Relaxed structures: NiSiP2

Biaxial strain was applied to NiSiP2 in the (001) plane. Positive strain is tensile. Indices refer to the conventional cell of the ordered crystal (P-4m2). The atoms and the rest of the lattice relaxed, so that the only stress is the imposed one.

NiSiP2 (P-4m2), relaxed in r2SCAN (VASP):
{"group": "P-4m2", "cell": {"a": 3.472, "c": 5.519}, "sites": [["Ni", "1a", 0, 0, 0], ["P", "2g", 0, 0.5, 0.2423], ["Si", "1c", 0.5, 0.5, 0.5]]}

NiSiP2 (P-4m2), relaxed in PBEsol (VASP):
{"group": "P-4m2", "cell": {"a": 3.453, "c": 5.531}, "sites": [["Ni", "1a", 0, 0, 0], ["P", "2g", 0, 0.5, 0.2402], ["Si", "1c", 0.5, 0.5, 0.5]]}

NiSiP2 (P-4m2), relaxed in LDA (GPAW):
{"group": "P-4m2", "cell": {"a": 3.438, "c": 5.472}, "sites": [["Ni", "1a", 0, 0, 0], ["P", "2g", 0, 0.5, 0.2384], ["Si", "1c", 0.5, 0.5, 0.5]]}

NiSiP2 (P-4m2), relaxed in GAM (VASP):
{"group": "P-4m2", "cell": {"a": 3.483, "c": 5.545}, "sites": [["Ni", "1a", 0, 0, 0], ["P", "2g", 0, 0.5, 0.2474], ["Si", "1c", 0.5, 0.5, 0.5]]}

NiSiP2 (P-4m2), -1% biaxial strain in the (001) plane, relaxed in r2SCAN (VASP):
{"group": "P-4m2", "cell": {"a": 3.437, "c": 5.573}, "sites": [["Ni", "1a", 0, 0, 0], ["P", "2g", 0, 0.5, 0.2431], ["Si", "1c", 0.5, 0.5, 0.5]]}

NiSiP2 (P-4m2), -1% biaxial strain in the (001) plane, relaxed in PBEsol (VASP):
{"group": "P-4m2", "cell": {"a": 3.418, "c": 5.588}, "sites": [["Ni", "1a", 0, 0, 0], ["P", "2g", 0, 0.5, 0.2412], ["Si", "1c", 0.5, 0.5, 0.5]]}

NiSiP2 (P-4m2), -1% biaxial strain in the (001) plane, relaxed in GAM (VASP):
{"group": "P-4m2", "cell": {"a": 3.448, "c": 5.594}, "sites": [["Ni", "1a", 0, 0, 0], ["P", "2g", 0, 0.5, 0.248], ["Si", "1c", 0.5, 0.5, 0.5]]}

NiSiP2 (P-4m2), -0.5% biaxial strain in the (001) plane, relaxed in r2SCAN (VASP):
{"group": "P-4m2", "cell": {"a": 3.454, "c": 5.547}, "sites": [["Ni", "1a", 0, 0, 0], ["P", "2g", 0, 0.5, 0.2428], ["Si", "1c", 0.5, 0.5, 0.5]]}

NiSiP2 (P-4m2), -0.5% biaxial strain in the (001) plane, relaxed in PBEsol (VASP):
{"group": "P-4m2", "cell": {"a": 3.436, "c": 5.56}, "sites": [["Ni", "1a", 0, 0, 0], ["P", "2g", 0, 0.5, 0.2407], ["Si", "1c", 0.5, 0.5, 0.5]]}

NiSiP2 (P-4m2), -0.5% biaxial strain in the (001) plane, relaxed in GAM (VASP):
{"group": "P-4m2", "cell": {"a": 3.465, "c": 5.57}, "sites": [["Ni", "1a", 0, 0, 0], ["P", "2g", 0, 0.5, 0.2477], ["Si", "1c", 0.5, 0.5, 0.5]]}

NiSiP2 (P-4m2), +0.5% biaxial strain in the (001) plane, relaxed in r2SCAN (VASP):
{"group": "P-4m2", "cell": {"a": 3.489, "c": 5.491}, "sites": [["Ni", "1a", 0, 0, 0], ["P", "2g", 0, 0.5, 0.2418], ["Si", "1c", 0.5, 0.5, 0.5]]}

NiSiP2 (P-4m2), +0.5% biaxial strain in the (001) plane, relaxed in PBEsol (VASP):
{"group": "P-4m2", "cell": {"a": 3.47, "c": 5.499}, "sites": [["Ni", "1a", 0, 0, 0], ["P", "2g", 0, 0.5, 0.2396], ["Si", "1c", 0.5, 0.5, 0.5]]}

NiSiP2 (P-4m2), +0.5% biaxial strain in the (001) plane, relaxed in GAM (VASP):
{"group": "P-4m2", "cell": {"a": 3.5, "c": 5.519}, "sites": [["Ni", "1a", 0, 0, 0], ["P", "2g", 0, 0.5, 0.2471], ["Si", "1c", 0.5, 0.5, 0.5]]}

NiSiP2 (P-4m2), +1% biaxial strain in the (001) plane, relaxed in r2SCAN (VASP):
{"group": "P-4m2", "cell": {"a": 3.506, "c": 5.46}, "sites": [["Ni", "1a", 0, 0, 0], ["P", "2g", 0, 0.5, 0.2412], ["Si", "1c", 0.5, 0.5, 0.5]]}

NiSiP2 (P-4m2), +1% biaxial strain in the (001) plane, relaxed in PBEsol (VASP):
{"group": "P-4m2", "cell": {"a": 3.487, "c": 5.465}, "sites": [["Ni", "1a", 0, 0, 0], ["P", "2g", 0, 0.5, 0.2389], ["Si", "1c", 0.5, 0.5, 0.5]]}

NiSiP2 (P-4m2), +1% biaxial strain in the (001) plane, relaxed in LDA (GPAW):
{"group": "P-4m2", "cell": {"a": 3.472, "c": 5.404}, "sites": [["Ni", "1a", 0, 0, 0], ["P", "2g", 0, 0.5, 0.2369], ["Si", "1c", 0.5, 0.5, 0.5]]}

NiSiP2 (P-4m2), +1% biaxial strain in the (001) plane, relaxed in GAM (VASP):
{"group": "P-4m2", "cell": {"a": 3.517, "c": 5.491}, "sites": [["Ni", "1a", 0, 0, 0], ["P", "2g", 0, 0.5, 0.2467], ["Si", "1c", 0.5, 0.5, 0.5]]}

NiSiP2 (P-4m2), +1% biaxial strain in the (001) plane, other dimensions held, relaxed in r2SCAN (VASP):
{"group": "P-4m2", "cell": {"a": 3.506, "c": 5.521}, "sites": [["Ni", "1a", 0, 0, 0], ["P", "2g", 0, 0.5, 0.242], ["Si", "1c", 0.5, 0.5, 0.5]]}

NiSiP2 (P-4m2), +1% biaxial strain in the (001) plane, other dimensions held, relaxed in PBEsol (VASP):
{"group": "P-4m2", "cell": {"a": 3.487, "c": 5.53}, "sites": [["Ni", "1a", 0, 0, 0], ["P", "2g", 0, 0.5, 0.2398], ["Si", "1c", 0.5, 0.5, 0.5]]}

NiSiP2 (P-4m2), +1% biaxial strain in the (001) plane, other dimensions held, relaxed in GAM (VASP):
{"group": "P-4m2", "cell": {"a": 3.517, "c": 5.545}, "sites": [["Ni", "1a", 0, 0, 0], ["P", "2g", 0, 0.5, 0.2474], ["Si", "1c", 0.5, 0.5, 0.5]]}
